Relaxed structures: CdInAlO4

In CdInAlO4, one O atom in 16 (site 4 of 4) was replaced by N or Cl. All runs used one cell of 28 atoms, in which the atoms and the lattice relaxed.

N substituting for O (site 4 of 4) in CdInAlO4 (R3m), 1 in 16, spin-polarized, relaxed in PBEsol (VASP):
{"group": "R3m", "cell": {"a": 6.633, "c": 27.143}, "sites": [["Al", "3a", 0, 0, 0.2825], ["Al", "9b", 0.1669, 0.3339, 0.6175], ["Cd", "3a", 0, 0, 0.7217], ["Cd", "9b", 0.1692, 0.3384, 0.0561], ["In", "3a", 0, 0, 0.5091], ["In", "9b", 0.0007, 0.5004, 0.5096], ["N", "3a", 0, 0, 0.3526], ["O", "3a", 0, 0, 0.2139], ["O", "3a", 0, 0, 0.6164], ["O", "3a", 0, 0, 0.8017], ["O", "9b", 0.0013, 0.5007, 0.2142], ["O", "9b", 0.002, 0.501, 0.6149], ["O", "9b", 0.002, 0.501, 0.8024], ["O", "9b", 0.1684, 0.3367, 0.686]]}

Cl substituting for O (site 4 of 4) in CdInAlO4 (R3m), 1 in 16, relaxed in PBEsol (VASP):
{"group": "R3m", "cell": {"a": 6.652, "c": 27.973}, "sites": [["Al", "3a", 0, 0, 0.2732], ["Al", "9b", 0.0009, 0.5004, 0.2831], ["Cd", "3a", 0, 0, 0.7204], ["Cd", "9b", 0.0507, 0.5254, 0.7287], ["Cl", "3a", 0, 0, 0.3595], ["In", "3a", 0, 0, 0.5125], ["In", "9b", 0.0053, 0.5027, 0.5083], ["O", "3a", 0, 0, 0.2095], ["O", "3a", 0, 0, 0.6141], ["O", "3a", 0, 0, 0.8002], ["O", "9b", 0.0003, 0.5001, 0.3496], ["O", "9b", 0.1694, 0.3388, 0.138], ["O", "9b", 0.1694, 0.3388, 0.5483], ["O", "9b", 0.1719, 0.3437, 0.9476]]}
